Relaxed structures: ZrPdSb

One point defect at a time was put into ZrPdSb: Pd-on-Zr antisite; Pd vacancy; Zr-on-Pd antisite. The perfect cell has 24 atoms. Its lattice was held, and the atoms relaxed.

ZrPdSb (Pnma), relaxed in r2SCAN:
{"group": "Pnma", "cell": {"a": 6.847, "b": 4.327, "c": 7.987}, "sites": [["Pd", "4c", 0.1654, 0.25, 0.575], ["Sb", "4c", 0.2322, 0.75, 0.3946], ["Zr", "4c", 0.0167, 0.25, 0.1956]]}

A neutral Pd-on-Zr antisite in ZrPdSb (Pnma), 24-atom cell, relaxed in r2SCAN:
24
Lattice="-6.8468 4.3267 0 6.8468 4.3267 0 0 -4.3267 -7.9868" pbc="T T T"
Pd -2.435 1.082 -7.474
Pd 4.54 1.082 -7.407
Sb 1.806 1.082 -7.102
Sb -5.126 1.082 -7.03
Zr -0.162 -1.052 -6.392
Zr -0.162 3.216 -6.392
Zr 3.26 3.235 -5.544
Zr -3.587 3.256 -5.544
Sb -1.642 1.082 -4.901
Sb 5.175 1.082 -4.829
Pd 1.057 1.082 -4.519
Pd 0.976 5.408 -4.487
Pd -0.987 -1.071 -3.422
Pd -0.987 3.235 -3.422
Sb -5.126 3.225 -3.081
Sb 1.721 3.265 -3.081
Pd -3.413 1.082 -2.946
Zr 3.562 1.082 -2.4
Zr 0.178 1.082 -1.565
Zr 0.135 5.408 -1.535
Sb -1.772 3.224 -0.874
Sb 5.074 3.266 -0.874
Pd 2.38 3.175 -0.511
Pd -4.467 3.315 -0.511

A neutral Pd-on-Zr antisite in ZrPdSb (Pnma), 24-atom cell, relaxed in PBEsol:
24
Lattice="-6.7693 4.2958 0 6.7693 4.2958 0 0 -4.2958 -7.9233" pbc="T T T"
Pd -2.381 1.074 -7.426
Pd 4.47 1.074 -7.383
Sb -5.058 1.074 -6.973
Sb 1.778 1.074 -7.023
Zr -0.173 -1.047 -6.371
Zr -0.173 3.195 -6.371
Zr -3.546 3.235 -5.49
Zr 3.224 3.209 -5.49
Sb -1.646 1.074 -4.846
Sb 5.142 1.074 -4.831
Pd 1.03 1.074 -4.47
Pd 1.031 5.37 -4.441
Pd -0.992 -1.077 -3.425
Pd -0.992 3.225 -3.425
Sb -5.069 3.198 -3.046
Sb 1.701 3.246 -3.046
Pd -3.294 1.074 -2.737
Zr 3.527 1.074 -2.419
Zr 0.162 1.074 -1.55
Zr 0.14 5.37 -1.512
Sb -1.774 3.199 -0.903
Sb 4.995 3.245 -0.903
Pd 2.334 3.162 -0.498
Pd -4.435 3.281 -0.498

A neutral Pd vacancy in ZrPdSb (Pnma), 24-atom cell, relaxed in r2SCAN:
23
Lattice="-6.8468 4.3267 0 6.8468 4.3267 0 0 -4.3267 -7.9868" pbc="T T T"
Pd 4.547 1.082 -7.431
Sb -4.956 1.082 -7.153
Sb 1.805 1.082 -7.174
Zr -0.096 -1.119 -6.389
Zr -0.096 3.282 -6.389
Zr -3.542 3.24 -5.579
Zr 3.305 3.25 -5.579
Sb -1.631 1.082 -5.028
Sb 5.255 1.082 -4.814
Pd 1.128 1.082 -4.602
Pd 1.138 5.408 -4.575
Pd -1.155 -1.004 -3.362
Pd -1.155 3.167 -3.362
Sb 1.587 3.236 -3.153
Sb -5.26 3.254 -3.153
Zr -3.263 1.082 -2.423
Zr 3.546 1.082 -2.434
Zr 0.066 1.082 -1.553
Zr 0.108 5.408 -1.613
Sb 5.004 3.109 -0.732
Sb -1.843 3.381 -0.732
Pd 2.32 3.232 -0.604
Pd -4.527 3.258 -0.604

A neutral Pd vacancy in ZrPdSb (Pnma), 24-atom cell, relaxed in PBEsol:
23
Lattice="-6.7693 4.2958 0 6.7693 4.2958 0 0 -4.2958 -7.9233" pbc="T T T"
Pd 4.519 1.074 -7.383
Sb -4.861 1.074 -7.088
Sb 1.79 1.074 -7.098
Zr -0.085 -1.119 -6.346
Zr -0.085 3.267 -6.346
Zr 3.266 3.184 -5.512
Zr -3.504 3.259 -5.512
Sb -1.636 1.074 -5.057
Sb 5.231 1.074 -4.777
Pd 1.077 1.074 -4.544
Pd 1.169 5.37 -4.532
Pd -1.157 -0.981 -3.352
Pd -1.157 3.129 -3.352
Sb -5.211 3.233 -3.115
Sb 1.558 3.211 -3.115
Zr -3.213 1.074 -2.417
Zr 3.506 1.074 -2.441
Zr 0.106 5.37 -1.591
Zr 0.07 1.074 -1.524
Sb 4.935 3.073 -0.729
Sb -1.834 3.37 -0.729
Pd -4.497 3.23 -0.589
Pd 2.272 3.214 -0.589

A neutral Zr-on-Pd antisite in ZrPdSb (Pnma), 24-atom cell, relaxed in r2SCAN:
24
Lattice="-6.8468 4.3267 0 6.8468 4.3267 0 0 -4.3267 -7.9868" pbc="T T T"
Zr -2.453 1.082 -7.483
Pd 4.515 1.082 -7.477
Sb 1.875 1.082 -7.094
Sb -5.223 1.082 -6.975
Zr -0.188 -0.963 -6.493
Zr -0.188 3.126 -6.493
Zr -3.58 3.233 -5.479
Zr 3.267 3.257 -5.479
Sb 5.246 1.082 -4.957
Sb -1.668 1.082 -4.806
Pd 1.048 1.082 -4.534
Pd 1.033 5.408 -4.443
Pd -1.034 -1.118 -3.502
Pd -1.034 3.282 -3.502
Sb 1.634 3.225 -3.055
Sb -5.213 3.265 -3.055
Zr 3.598 1.082 -2.561
Zr -3.339 1.082 -2.429
Zr 0.184 1.082 -1.539
Zr 0.209 5.408 -1.502
Sb -1.749 3.19 -0.992
Sb 5.098 3.3 -0.992
Pd 2.405 3.178 -0.499
Pd -4.442 3.312 -0.499

A neutral Zr-on-Pd antisite in ZrPdSb (Pnma), 24-atom cell, relaxed in PBEsol:
24
Lattice="-6.7693 4.2958 0 6.7693 4.2958 0 0 -4.2958 -7.9233" pbc="T T T"
Zr -2.424 1.074 -7.425
Pd 4.473 1.074 -7.427
Sb 1.851 1.074 -7.034
Sb -5.175 1.074 -6.92
Zr -0.188 -0.96 -6.439
Zr -0.188 3.108 -6.439
Zr -3.54 3.205 -5.438
Zr 3.229 3.239 -5.438
Sb 5.179 1.074 -4.925
Sb -1.646 1.074 -4.774
Pd 1.047 1.074 -4.49
Pd 1.024 5.37 -4.4
Pd -1.023 -1.111 -3.481
Pd -1.023 3.259 -3.481
Sb -5.147 3.241 -3.026
Sb 1.622 3.202 -3.026
Zr 3.564 1.074 -2.535
Zr -3.292 1.074 -2.41
Zr 0.18 1.074 -1.532
Zr 0.199 5.37 -1.493
Sb -1.729 3.171 -0.985
Sb 5.04 3.273 -0.985
Pd 2.368 3.158 -0.487
Pd -4.401 3.286 -0.487
